Crystal record: AgCuPtSn (F-43m)

AgCuPtSn was built from AgCuNiSn (F-43m; itself made from Cu3Sn by substitution) by replacing Ni by Pt.

The geometry is from PBEsol (GPAW, 650 eV cutoff) under symmetry constraints. Values from the machine-learned potential MACE-MPA-0 and LDA (VASP) follow a separate relaxation.

Computing times, on virtual CPUs of a shared server
Method | k-points | One run
PBEsol (GPAW) | 10×10×10 | 1.8 min on 2 CPUs
LDA (VASP) | 10×10×10 | not given
r2SCAN (VASP) | 10×10×10 | not given
MACE-MPA-0 | n/a | under 1 s on 1 CPU
One run is the wall time to compute the 4-atom cell from scratch, at fixed geometry with those k-points, plus any analysis of its bands, orbitals and charges, which differs between methods.

A machine-learned potential finds that this structure, once disturbed, distorts and gains at least 29 meV per atom. The density of states is a broadened average over interpolated bands, and can be 20% or more from the value at the Fermi level itself. The Fermi velocity is from interpolated bands, which at times puts it 10 to 20% too low.

The crystal is cubic (F-43m). Its primitive cell in extended XYZ format, in Å:
4
Lattice="0 3.1748 3.1748 3.1748 0 3.1748 3.1748 3.1748 0" pbc="T T T"
Pt 1.587 1.587 1.587
Cu 3.175 3.175 3.175
Ag 4.762 4.762 4.762
Sn 0 0 0

Method | Formation energy (eV/atom) | Volume per atom (Å³) | Density of states at E_F (states/eV per atom) | Mean Fermi velocity (10⁵ m/s)
PBEsol | −0.140 | 16.00 | 0.33 | 10.1
MACE-MPA-0 | −0.117 | 16.90 | n/a | n/a
LDA | −0.125 | 15.62 | 0.32 | 10.2

It has no band gap in PBEsol.

At 0 K, MACE-MPA-0 finds it unstable against strain.